Relaxed structures: Sr6ZnAl

The Al and Zn atoms of Sr6ZnAl were arranged in different patterns on the sites that they share. All patterns used one cell of 16 atoms with 4 of these sites, and the atoms and the lattice relaxed.

Sr6ZnAl (Fmmm), relaxed in r2SCAN (VASP):
{"group": "Fmmm", "cell": {"a": 8.072, "b": 8.074, "c": 20.966}, "sites": [["Al", "4b", 0, 0, 0.5], ["Sr", "8i", 0, 0, 0.252], ["Sr", "16j", 0.25, 0.25, 0.0895], ["Zn", "4a", 0, 0, 0]]}

Sr6ZnAl (Fmmm), relaxed in PBEsol (VASP):
{"group": "Fmmm", "cell": {"a": 7.934, "b": 7.935, "c": 20.356}, "sites": [["Al", "4b", 0, 0, 0.5], ["Sr", "8i", 0, 0, 0.2526], ["Sr", "16j", 0.25, 0.25, 0.0909], ["Zn", "4a", 0, 0, 0]]}

Sr6ZnAl (Pmmm), relaxed in r2SCAN (VASP):
{"group": "Pmmm", "cell": {"a": 4.027, "b": 8.091, "c": 10.471}, "sites": [["Al", "1a", 0, 0, 0], ["Sr", "1c", 0, 0, 0.5], ["Sr", "1g", 0, 0.5, 0.5], ["Sr", "4v", 0.5, 0.251, 0.1781], ["Zn", "1e", 0, 0.5, 0]]}

Sr6ZnAl (Pmmm), relaxed in PBEsol (VASP):
{"group": "Pmmm", "cell": {"a": 3.951, "b": 7.952, "c": 10.187}, "sites": [["Al", "1a", 0, 0, 0], ["Sr", "1c", 0, 0, 0.5], ["Sr", "1g", 0, 0.5, 0.5], ["Sr", "4v", 0.5, 0.2512, 0.181], ["Zn", "1e", 0, 0.5, 0]]}

Sr6ZnAl (Cmmm), relaxed in r2SCAN (VASP):
{"group": "Cmmm", "cell": {"a": 8.097, "b": 20.937, "c": 4.024}, "sites": [["Al", "2b", 0, 0.5, 0], ["Sr", "4i", 0, 0.2506, 0], ["Sr", "8q", 0.2495, 0.0891, 0.5], ["Zn", "2a", 0, 0, 0]]}

Sr6ZnAl (Cmmm), relaxed in PBEsol (VASP):
{"group": "Cmmm", "cell": {"a": 7.955, "b": 20.369, "c": 3.95}, "sites": [["Al", "2b", 0, 0.5, 0], ["Sr", "4i", 0, 0.2512, 0], ["Sr", "8q", 0.2489, 0.0906, 0.5], ["Zn", "2a", 0, 0, 0]]}
